Relaxed structures: SrGeF6

Films of SrGeF6 with (110) faces were cut to different thicknesses. Each has the bulk's composition, and bare surfaces. Indices refer to the conventional cell of the ordered crystal (Fm-3m). The in-plane lattice was held at the bulk's, and all atoms relaxed.

SrGeF6 (Fm-3m), relaxed in r2SCAN+SOC:
{"group": "Fm-3m", "cell": {"a": 8.411}, "sites": [["F", "24e", 0, 0, 0.2861], ["Ge", "4b", 0, 0, 0.5], ["Sr", "4a", 0, 0, 0]]}

The (110) surface of SrGeF6 (Fm-3m), 5.9 Å film, relaxed in HSE06:
16
Lattice="5.9584 0 0 0 8.4265 0 0 0 18.5301" pbc="T T F"
F 1.671 0 6.459
F 4.287 0 6.459
Ge 2.979 0 7.586
F 2.979 1.858 7.712
F 2.979 6.569 7.712
Sr 2.979 4.213 8.115
F 1.768 0 8.987
F 4.19 0 8.987
F 1.211 4.213 9.543
F 4.747 4.213 9.543
Sr 0 0 10.415
F 0 2.355 10.818
F 0 6.071 10.818
Ge 0 4.213 10.944
F 1.308 4.213 12.071
F 4.651 4.213 12.071

The (110) surface of SrGeF6 (Fm-3m), 5.9 Å film, relaxed in PBEsol:
16
Lattice="5.9417 0 0 0 8.4028 0 0 0 18.5301" pbc="T T F"
F 1.651 0 6.441
F 4.291 0 6.441
Ge 2.971 0 7.569
F 2.971 1.873 7.701
F 2.971 6.53 7.701
Sr 2.971 4.201 8.13
F 1.755 0 8.984
F 4.186 0 8.984
F 1.215 4.201 9.546
F 4.726 4.201 9.546
Sr 0 0 10.4
F 0 2.328 10.829
F 0 6.074 10.829
Ge 0 4.201 10.961
F 1.32 4.201 12.089
F 4.622 4.201 12.089

The (110) surface of SrGeF6 (Fm-3m), 5.9 Å film, relaxed in r2SCAN:
16
Lattice="5.9473 0 0 0 8.4108 0 0 0 18.5301" pbc="T T F"
F 1.664 0 6.463
F 4.283 0 6.463
Ge 2.974 0 7.592
F 2.974 1.855 7.72
F 2.974 6.556 7.72
Sr 2.974 4.205 8.097
F 1.761 0 8.992
F 4.187 0 8.992
F 1.213 4.205 9.538
F 4.734 4.205 9.538
Sr 0 0 10.433
F 0 2.351 10.81
F 0 6.06 10.81
Ge 0 4.205 10.938
F 1.309 4.205 12.067
F 4.638 4.205 12.067

The (110) surface of SrGeF6 (Fm-3m), 5.9 Å film, relaxed in r2SCAN+SOC:
16
Lattice="5.9474 0 0 0 8.4109 0 0 0 18.5301" pbc="T T F"
F 1.664 0 6.463
F 4.283 0 6.463
Ge 2.974 0 7.592
F 2.974 1.855 7.72
F 2.974 6.556 7.72
Sr 2.974 4.205 8.097
F 1.761 0 8.992
F 4.187 0 8.992
F 1.213 4.205 9.538
F 4.735 4.205 9.538
Sr 0 0 10.433
F 0 2.351 10.81
F 0 6.06 10.81
Ge 0 4.205 10.938
F 1.309 4.205 12.067
F 4.638 4.205 12.067

The (110) surface of SrGeF6 (Fm-3m), 8.9 Å film, relaxed in r2SCAN+SOC:
24
Lattice="5.9474 0 0 0 8.4109 0 0 0 21.5009" pbc="T T F"
F 1.689 0 6.582
F 4.258 0 6.582
Ge 2.974 0 7.755
F 2.974 1.878 7.825
F 2.974 6.533 7.825
Sr 2.974 4.205 7.892
F 1.74 0 9.099
F 4.208 0 9.099
F 1.268 4.205 9.466
F 4.68 4.205 9.466
Sr 0 0 10.75
F 0 2.434 10.75
Ge 0 4.205 10.75
F 0 5.977 10.75
F 1.268 4.205 12.035
F 4.68 4.205 12.035
F 1.74 0 12.401
F 4.208 0 12.401
Sr 2.974 4.205 13.609
Ge 2.974 0 13.746
F 2.974 1.878 13.676
F 2.974 6.533 13.676
F 1.689 0 14.918
F 4.258 0 14.918

The (110) surface of SrGeF6 (Fm-3m), 11.9 Å film, relaxed in HSE06:
32
Lattice="5.9584 0 0 0 8.4265 0 0 0 24.4717" pbc="T T F"
F 1.688 0 6.485
F 4.27 0 6.485
Ge 2.979 0 7.639
F 2.979 1.878 7.734
F 2.979 6.548 7.734
Sr 2.979 4.213 8.013
F 1.754 0 9.001
F 4.205 0 9.001
F 1.251 4.213 9.55
F 4.708 4.213 9.55
Sr 0 0 10.575
F 0 2.425 10.827
F 0 6.002 10.827
Ge 0 4.213 10.874
F 1.291 4.213 12.103
F 4.668 4.213 12.103
F 1.689 0 12.368
F 4.27 0 12.368
Ge 2.979 0 13.597
F 2.979 1.788 13.645
F 2.979 6.638 13.645
Sr 2.979 4.213 13.897
F 1.728 0 14.922
F 4.23 0 14.922
F 1.226 4.213 15.471
F 4.733 4.213 15.471
Sr 0 0 16.459
F 0 2.335 16.738
F 0 6.091 16.738
Ge 0 4.213 16.833
F 1.291 4.213 17.986
F 4.667 4.213 17.986

The (110) surface of SrGeF6 (Fm-3m), 11.9 Å film, relaxed in PBEsol:
32
Lattice="5.9417 0 0 0 8.4028 0 0 0 24.4717" pbc="T T F"
F 1.668 0 6.477
F 4.274 0 6.477
Ge 2.971 0 7.632
F 2.971 1.893 7.732
F 2.971 6.51 7.732
Sr 2.971 4.201 8.037
F 1.74 0 9.008
F 4.202 0 9.008
F 1.257 4.201 9.559
F 4.685 4.201 9.559
Sr 0 0 10.565
F 0 2.401 10.844
F 0 6.001 10.844
Ge 0 4.201 10.895
F 1.3 4.201 12.129
F 4.641 4.201 12.129
F 1.671 0 12.343
F 4.271 0 12.343
Ge 2.971 0 13.577
F 2.971 1.8 13.628
F 2.971 6.603 13.628
Sr 2.971 4.201 13.907
F 1.714 0 14.913
F 4.228 0 14.913
F 1.231 4.201 15.463
F 4.711 4.201 15.463
Sr 0 0 16.435
F 0 2.308 16.74
F 0 6.095 16.74
Ge 0 4.201 16.84
F 1.303 4.201 17.995
F 4.639 4.201 17.995

The (110) surface of SrGeF6 (Fm-3m), 11.9 Å film, relaxed in r2SCAN:
32
Lattice="5.9473 0 0 0 8.4108 0 0 0 24.4717" pbc="T T F"
F 1.68 0 6.491
F 4.267 0 6.491
Ge 2.974 0 7.647
F 2.974 1.874 7.745
F 2.974 6.536 7.745
Sr 2.974 4.205 8.009
F 1.748 0 9.009
F 4.2 0 9.009
F 1.252 4.205 9.556
F 4.695 4.205 9.556
Sr 0 0 10.582
F 0 2.416 10.835
F 0 5.995 10.835
Ge 0 4.205 10.88
F 1.291 4.205 12.11
F 4.656 4.205 12.11
F 1.682 0 12.362
F 4.265 0 12.362
Ge 2.974 0 13.592
F 2.974 1.789 13.637
F 2.974 6.621 13.637
Sr 2.974 4.205 13.889
F 1.722 0 14.915
F 4.226 0 14.915
F 1.226 4.205 15.463
F 4.721 4.205 15.463
Sr 0 0 16.462
F 0 2.331 16.727
F 0 6.08 16.727
Ge 0 4.205 16.825
F 1.293 4.205 17.98
F 4.654 4.205 17.98

The (110) surface of SrGeF6 (Fm-3m), 11.9 Å film, relaxed in r2SCAN+SOC:
32
Lattice="5.9474 0 0 0 8.4109 0 0 0 24.4717" pbc="T T F"
F 1.681 0 6.492
F 4.267 0 6.492
Ge 2.974 0 7.647
F 2.974 1.874 7.746
F 2.974 6.537 7.746
Sr 2.974 4.205 8.009
F 1.748 0 9.009
F 4.2 0 9.009
F 1.252 4.205 9.557
F 4.695 4.205 9.557
Sr 0 0 10.582
F 0 2.416 10.835
F 0 5.995 10.835
Ge 0 4.205 10.88
F 1.291 4.205 12.11
F 4.656 4.205 12.11
F 1.683 0 12.362
F 4.265 0 12.362
Ge 2.974 0 13.592
F 2.974 1.789 13.637
F 2.974 6.621 13.637
Sr 2.974 4.205 13.89
F 1.721 0 14.915
F 4.226 0 14.915
F 1.226 4.205 15.463
F 4.721 4.205 15.463
Sr 0 0 16.463
F 0 2.331 16.726
F 0 6.079 16.726
Ge 0 4.205 16.825
F 1.293 4.205 17.98
F 4.654 4.205 17.98

The (110) surface of SrGeF6 (Fm-3m), 14.9 Å film, relaxed in HSE06:
40
Lattice="5.9584 0 0 0 8.4265 0 0 0 27.4426" pbc="T T F"
F 1.691 0 6.547
F 4.267 0 6.547
Ge 2.979 0 7.709
F 2.979 1.877 7.784
F 2.979 6.55 7.784
Sr 2.979 4.213 7.928
F 1.751 0 9.065
F 4.208 0 9.065
F 1.252 4.213 9.462
F 4.706 4.213 9.462
Sr 0 0 10.675
F 0 2.431 10.75
F 0 5.996 10.75
Ge 0 4.213 10.772
F 1.285 4.213 12.014
F 4.674 4.213 12.014
F 1.706 0 12.45
F 4.253 0 12.45
Ge 2.979 0 13.721
F 2.979 1.807 13.721
Sr 2.979 4.213 13.721
F 2.979 6.62 13.721
F 1.706 0 14.992
F 4.253 0 14.992
F 1.285 4.213 15.428
F 4.674 4.213 15.428
F 0 2.431 16.693
Ge 0 4.213 16.67
F 0 5.996 16.693
Sr 0 0 16.768
F 1.252 4.213 17.981
F 4.706 4.213 17.981
F 1.751 0 18.378
F 4.208 0 18.378
Sr 2.979 4.213 19.515
Ge 2.979 0 19.734
F 2.979 1.877 19.659
F 2.979 6.55 19.659
F 1.691 0 20.896
F 4.267 0 20.896

The (110) surface of SrGeF6 (Fm-3m), 14.9 Å film, relaxed in PBEsol:
40
Lattice="5.9417 0 0 0 8.4028 0 0 0 27.4426" pbc="T T F"
F 1.671 0 6.554
F 4.271 0 6.554
Ge 2.971 0 7.718
F 2.971 1.89 7.795
F 2.971 6.512 7.795
Sr 2.971 4.201 7.945
F 1.736 0 9.089
F 4.205 0 9.089
F 1.258 4.201 9.462
F 4.684 4.201 9.462
Sr 0 0 10.682
F 0 2.408 10.76
Ge 0 4.201 10.783
F 0 5.995 10.76
F 1.294 4.201 12.032
F 4.648 4.201 12.032
F 1.689 0 12.442
F 4.253 0 12.442
Ge 2.971 0 13.721
F 2.971 1.819 13.721
Sr 2.971 4.201 13.721
F 2.971 6.584 13.721
F 1.689 0 15.001
F 4.253 0 15.001
F 1.294 4.201 15.411
F 4.648 4.201 15.411
F 0 2.408 16.683
Ge 0 4.201 16.659
F 0 5.995 16.683
Sr 0 0 16.76
F 1.258 4.201 17.98
F 4.684 4.201 17.98
F 1.736 0 18.354
F 4.205 0 18.354
Sr 2.971 4.201 19.498
F 2.971 1.89 19.647
F 2.971 6.512 19.647
Ge 2.971 0 19.724
F 1.671 0 20.889
F 4.271 0 20.889

The (110) surface of SrGeF6 (Fm-3m), 14.9 Å film, relaxed in r2SCAN:
40
Lattice="5.9473 0 0 0 8.4108 0 0 0 27.4426" pbc="T T F"
F 1.684 0 6.563
F 4.264 0 6.563
Ge 2.974 0 7.727
F 2.974 1.872 7.806
F 2.974 6.539 7.806
Sr 2.974 4.205 7.922
F 1.744 0 9.083
F 4.203 0 9.083
F 1.254 4.205 9.465
F 4.693 4.205 9.465
Sr 0 0 10.689
F 0 2.422 10.753
Ge 0 4.205 10.775
F 0 5.989 10.753
F 1.285 4.205 12.019
F 4.663 4.205 12.019
F 1.699 0 12.45
F 4.248 0 12.45
Ge 2.974 0 13.721
F 2.974 1.807 13.721
Sr 2.974 4.205 13.721
F 2.974 6.604 13.721
F 1.699 0 14.993
F 4.248 0 14.993
F 1.285 4.205 15.424
F 4.663 4.205 15.424
F 0 2.422 16.69
Ge 0 4.205 16.667
F 0 5.989 16.69
Sr 0 0 16.754
F 1.254 4.205 17.977
F 4.693 4.205 17.977
F 1.744 0 18.36
F 4.203 0 18.36
Sr 2.974 4.205 19.52
F 2.974 1.872 19.637
F 2.974 6.539 19.637
Ge 2.974 0 19.716
F 1.684 0 20.88
F 4.264 0 20.88

The (110) surface of SrGeF6 (Fm-3m), 14.9 Å film, relaxed in r2SCAN+SOC:
40
Lattice="5.9474 0 0 0 8.4109 0 0 0 27.4426" pbc="T T F"
F 1.684 0 6.562
F 4.263 0 6.562
Ge 2.974 0 7.727
F 2.974 1.872 7.806
F 2.974 6.539 7.806
Sr 2.974 4.205 7.921
F 1.744 0 9.083
F 4.203 0 9.083
F 1.254 4.205 9.465
F 4.693 4.205 9.465
Sr 0 0 10.689
F 0 2.422 10.752
Ge 0 4.205 10.775
F 0 5.989 10.752
F 1.285 4.205 12.019
F 4.663 4.205 12.019
F 1.699 0 12.45
F 4.248 0 12.45
Ge 2.974 0 13.721
F 2.974 1.807 13.721
Sr 2.974 4.205 13.721
F 2.974 6.604 13.721
F 1.699 0 14.993
F 4.248 0 14.993
F 1.285 4.205 15.424
F 4.663 4.205 15.424
F 0 2.422 16.69
Ge 0 4.205 16.668
F 0 5.989 16.69
Sr 0 0 16.754
F 1.254 4.205 17.978
F 4.693 4.205 17.978
F 1.744 0 18.36
F 4.203 0 18.36
Sr 2.974 4.205 19.521
F 2.974 1.872 19.636
F 2.974 6.539 19.636
Ge 2.974 0 19.716
F 1.684 0 20.88
F 4.263 0 20.88
